Computed properties of Co3NiO6 (R3)

Co3NiO6 was derived from Ni2O3 (C2/c; itself made from V2O3 by substitution) by replacing 75% of the Ni by Co in an ordered pattern.

We optimised the atoms and lattice with plane-wave PBE in our DFT code, keeping the symmetry. We then ran r2SCAN (our DFT code) and PBEsol (VASP) on the result. For comparison we relaxed it with the machine-learned potential SevenNet-l3i5.

Computing times, on virtual CPUs of a shared Intel Xeon (Granite Rapids) server
Method | k-points | One run
PBE (our DFT code) | 8×8×8 | 2.4 min on 4 CPUs
PBEsol (VASP) | 8×8×8 | not given
r2SCAN (our DFT code) | 8×8×8 | 7.7 min on 2 CPUs
SevenNet-l3i5 | n/a | under 1 s on 1 CPU
One run is the wall time to compute the 10-atom cell from scratch, at fixed geometry with those k-points, plus any analysis of its bands, orbitals and charges, which differs between methods.

The density of states is a broadened average over interpolated bands, and can be 20% or more from the value at the Fermi level itself. PBE often misses the gap of magnetic compounds like this one. Bulk Co3NiO6 was computed with parallel spins. At its relaxed geometry under PBE, the lower of two antiparallel starts ends within 15 meV per magnetic atom, so the true order is left open.

Property | Method and value
Formation energy (eV/atom) | PBE gives −0.970
Spin moment per atom (μB) | PBE gives 0.10, r2SCAN gives 0.10, PBEsol gives 0.10
Volume per atom (Å³) | PBE gives 8.81, SevenNet-l3i5 gives 9.13
Bulk modulus (GPa) | SevenNet-l3i5 gives 155
Density of states within 0.4 eV of E_F (states/eV per atom) | PBE gives 0.46, r2SCAN gives 0.33, PBEsol gives 0.53

It has no band gap in PBE, and the states at the Fermi level are mainly Co d, O p and Ni d. The hybrid HSE06 in our DFT code has no result, as its electronic state failed the program's own checks.

At 0 K, SevenNet-l3i5 finds no imaginary vibration in a supercell of 80 atoms.

data_Co3NiO6
_symmetry_space_group_name_H-M 'R3'
_symmetry_Int_Tables_number 146
_cell_length_a 4.829
_cell_length_b 4.829
_cell_length_c 13.093
_cell_angle_alpha 90
_cell_angle_beta 90
_cell_angle_gamma 120
loop_
_atom_site_label
_atom_site_fract_x
_atom_site_fract_y
_atom_site_fract_z
O1 0.6659 0.026 0.0849
O2 0.3035 0.0086 0.249
Co1 0 0 0.8473
Ni1 0 0 0.6491
Co2 0 0 0.1525
Co3 0 0 0.3496